Trigonal Al2CF2 from first principles

This crystal was derived from Y2CF2 (P-3m1) by replacing Y by Al.

We optimised the atoms and lattice with plane-wave r2SCAN in our DFT code, keeping the symmetry. We then ran the hybrid HSE06 (VASP) on the result. For comparison we relaxed it with PBEsol (our DFT code).

Computing times, on virtual CPUs of a shared AMD EPYC server
Method | k-points | One run
r2SCAN (our DFT code) | 10×10×5 | 15 s on 1 CPU
PBEsol (our DFT code) | 10×10×5 | 11 s on 1 CPU
PBE0 (VASP) | 5×5×3 | not given
HSE06 (VASP) | 5×5×3 | not given
RPA@r2SCAN (VASP) | n/a | not given
One run is the wall time to compute the 5-atom cell from scratch, at fixed geometry with those k-points, plus any analysis of its bands, orbitals and charges, which differs between methods. The RPA's time for a cell covers about twenty starts of its program, on the primitive cell and several k-meshes, which count as one run.

The cell's proportions changed by 41% as it relaxed. A machine-learned potential finds that this structure, once disturbed, distorts and gains at least 12 meV per atom. The formation energy's elemental references include diamond-cubic C.

Property | r2SCAN | HSE06 | PBEsol
Band gap (eV) | 1.50 | 2.16 | 0.94
Formation energy (eV/atom) | −1.907 | n/a | −1.724
Volume per atom (Å³) | 10.65 | n/a | 11.33
Mean static permittivity | 28.8 | n/a | n/a
Harmonic-mean electron mass (m_e) | 0.494 | n/a | 0.522
Long-wavelength refractive index | 1.83 | n/a | n/a

In r2SCAN the gap is direct; the valence edge is mainly C p; the conduction edge is mainly Al p and Al s. PBE0 typically makes a semiconductor's gap 0.5 eV too wide. The hybrid PBE0 in the program VASP disagrees on the band gap, giving 2.92 eV.

At 0 K, r2SCAN finds no imaginary vibration at the zone centre, though PBEsol finds it unstable against strain. The RPA's numerical error is about 5 meV per atom in a crystal with a clear gap and 15 in one without, or at times three times that, so it doesn't resolve smaller differences. In RPA@r2SCAN (VASP), at the r2SCAN geometry, this crystal's formation energy from the elements is −1.893 eV/atom.

{"space_group": "P-3m1 (No. 164)", "abc_angstrom": [2.981, 2.981, 6.918], "angles": [90, 90, 120], "sites": [["C", "1a", 0, 0, 0], ["F", "2d", 0.6667, 0.3333, 0.3182], ["Al", "2d", 0.3333, 0.6667, 0.1496]]}

Al has 3 C at 2.01 and 3 F at 2.08 Å.